Zr2WVS8 (Pmm2)

This crystal was modelled from Zr2WMoS8 (Pmm2; itself made from MoS2 by substitution) by replacing Mo by V.

VASP relaxed the cell in r2SCAN+D3(BJ), with PBE PAW potentials (S, V_sv, Zr_sv, W_sv), a 500 eV cutoff, Gaussian smearing of 0.1 eV. A copy was also relaxed with rev-vdW-DF2 (VASP).

Computing times, on virtual CPUs of a shared Intel Xeon server
Method | k-points | One run
r2SCAN+D3(BJ) (VASP) | 10×3×6 | not given
r2SCAN+D3(BJ) (GPAW) | 10×3×6 | 10 min on 8 CPUs
rev-vdW-DF2 (VASP) | 10×3×6 | not given
HSE06+D3(BJ) (VASP) | 6×2×3 | not given
PBEsol+DMFT (w2dynamics) | 10×6×4 | not given
One run is the wall time to compute the 12-atom cell from scratch, at fixed geometry with those k-points, plus any analysis of its bands, orbitals and charges, which differs between methods. DMFT's k-points and times are for primitive cells, which can have fewer atoms, and one run covers its bands and all the iterations of its loop.

r2SCAN+D3(BJ) tends to overstate a metal's moments. The formation energy's elemental references include the S8 molecule. The density of states is a broadened average over interpolated bands, and can be 20% or more from the value at the Fermi level itself. The spins were started parallel, and another order may lie lower.

The crystal is orthorhombic (Pmm2). Its primitive cell in extended XYZ format, in Å:
12
Lattice="3.3484 0 0 0 12.1358 0 0 0 5.889" pbc="T T T"
S 1.674 4.463 0.908
S 1.674 1.558 5.003
S 1.674 7.673 0.908
S 1.674 10.577 5.003
S 0 4.562 4.036
S 0 1.475 1.832
S 0 7.574 4.036
S 0 10.661 1.832
Zr 0 0 3.945
Zr 0 6.068 1.892
V 1.674 0 0.95
W 1.674 6.068 4.988

Property | Method and value
Formation energy (eV/atom) | r2SCAN+D3(BJ) gives −1.243, rev-vdW-DF2 gives −1.170
Spin moment per atom (μB) | r2SCAN+D3(BJ) gives 0.09, rev-vdW-DF2 gives 0.09
Volume per atom (Å³) | r2SCAN+D3(BJ) gives 19.94, rev-vdW-DF2 gives 19.72
Density of states within 0.4 eV of E_F (states/eV per atom) | r2SCAN+D3(BJ) gives 0.43, rev-vdW-DF2 gives 0.54

It has no band gap in r2SCAN+D3(BJ), and the states at the Fermi level are mainly W d, S p and V d. r2SCAN-L in the program VASP has no result, as it failed a test of convergence. Dynamical mean-field theory (PBEsol+DMFT in w2dynamics; U = 4.9 eV and J = 0.64 eV on V d; a static U of 3 eV on S p) describes the paramagnet at 600 K. Such results depend on U and J, and some true Mott insulators stay metals. The paramagnet is a metal whose quasiparticles are damped, so its mass enhancement is rough. It has a mass enhancement of 1.7 and unscreened d moments of up to 0.9 μB.